Relaxed structures: W3MoS5Se3

In W3MoS5Se3, one Se atom in 9 (site 1 of 3) was replaced by Cl, As or Sb. All runs used one cell of 36 atoms, in which the atoms and the lattice relaxed.

W3MoS5Se3 (P3m1), relaxed in PBE+D3(BJ) (GPAW):
{"group": "P3m1", "cell": {"a": 3.198, "c": 24.725}, "sites": [["Mo", "1c", "2/3", "1/3", 0.8757], ["S", "1b", "1/3", "2/3", 0.308], ["S", "1b", "1/3", "2/3", 0.813], ["S", "1b", "1/3", "2/3", 0.9384], ["S", "1c", "2/3", "1/3", 0.0558], ["S", "1c", "2/3", "1/3", 0.6955], ["Se", "1b", "1/3", "2/3", 0.4404], ["Se", "1c", "2/3", "1/3", 0.1882], ["Se", "1c", "2/3", "1/3", 0.5631], ["W", "1b", "1/3", "2/3", 0.1184], ["W", "1b", "1/3", "2/3", 0.6328], ["W", "1c", "2/3", "1/3", 0.3706]]}

Cl substituting for Se (site 1 of 3) in W3MoS5Se3 (P3m1), 1 in 9, spin-polarized, relaxed in PBE+D3(BJ) (GPAW):
{"group": "P31m", "cell": {"a": 5.52, "c": 24.734}, "sites": [["Cl", "1a", 0, 0, 0.4345], ["Mo", "1a", 0, 0, 0.1243], ["Mo", "2b", "1/3", "2/3", 0.1243], ["S", "1a", 0, 0, 0.3051], ["S", "1a", 0, 0, 0.9445], ["S", "2b", "1/3", "2/3", 0.3036], ["S", "2b", "1/3", "2/3", 0.9445], ["S", "3c", 0, 0.3332, 0.1871], ["S", "3c", 0, 0.3334, 0.0614], ["S", "3c", 0, 0.3335, 0.6922], ["Se", "1a", 0, 0, 0.8117], ["Se", "2b", "1/3", "2/3", 0.4387], ["Se", "2b", "1/3", "2/3", 0.8118], ["Se", "3c", 0, 0.3328, 0.5593], ["W", "1a", 0, 0, 0.6295], ["W", "2b", "1/3", "2/3", 0.6293], ["W", "3c", 0, 0.3333, 0.8817], ["W", "3c", 0, 0.3381, 0.367]]}

As substituting for Se (site 1 of 3) in W3MoS5Se3 (P3m1), 1 in 9, spin-polarized, relaxed in PBE+D3(BJ) (GPAW):
{"group": "P31m", "cell": {"a": 5.549, "c": 24.455}, "sites": [["As", "1a", 0, 0, 0.4393], ["Mo", "1a", 0, 0, 0.1251], ["Mo", "2b", "1/3", "2/3", 0.1251], ["S", "1a", 0, 0, 0.3046], ["S", "1a", 0, 0, 0.9447], ["S", "2b", "1/3", "2/3", 0.3047], ["S", "2b", "1/3", "2/3", 0.9447], ["S", "3c", 0, 0.3333, 0.1884], ["S", "3c", 0, 0.3334, 0.0619], ["S", "3c", 0, 0.3334, 0.6912], ["Se", "1a", 0, 0, 0.8112], ["Se", "2b", "1/3", "2/3", 0.4376], ["Se", "2b", "1/3", "2/3", 0.8112], ["Se", "3c", 0, 0.3325, 0.5575], ["W", "1a", 0, 0, 0.6281], ["W", "2b", "1/3", "2/3", 0.6281], ["W", "3c", 0, 0.3315, 0.3675], ["W", "3c", 0, 0.3333, 0.8817]]}

Sb substituting for Se (site 1 of 3) in W3MoS5Se3 (P3m1), 1 in 9, spin-polarized, relaxed in PBE+D3(BJ) (GPAW):
{"group": "P31m", "cell": {"a": 5.543, "c": 24.806}, "sites": [["Mo", "1a", 0, 0, 0.1231], ["Mo", "2b", "1/3", "2/3", 0.1231], ["S", "1a", 0, 0, 0.3014], ["S", "1a", 0, 0, 0.9451], ["S", "2b", "1/3", "2/3", 0.3002], ["S", "2b", "1/3", "2/3", 0.9451], ["S", "3c", 0, 0.3325, 0.6945], ["S", "3c", 0, 0.3332, 0.1855], ["S", "3c", 0, 0.3334, 0.0608], ["Sb", "1a", 0, 0, 0.4456], ["Se", "1a", 0, 0, 0.8134], ["Se", "2b", "1/3", "2/3", 0.4328], ["Se", "2b", "1/3", "2/3", 0.8134], ["Se", "3c", 0, 0.335, 0.5624], ["W", "1a", 0, 0, 0.6317], ["W", "2b", "1/3", "2/3", 0.6324], ["W", "3c", 0, 0.3333, 0.8829], ["W", "3c", 0, 0.3341, 0.3624]]}
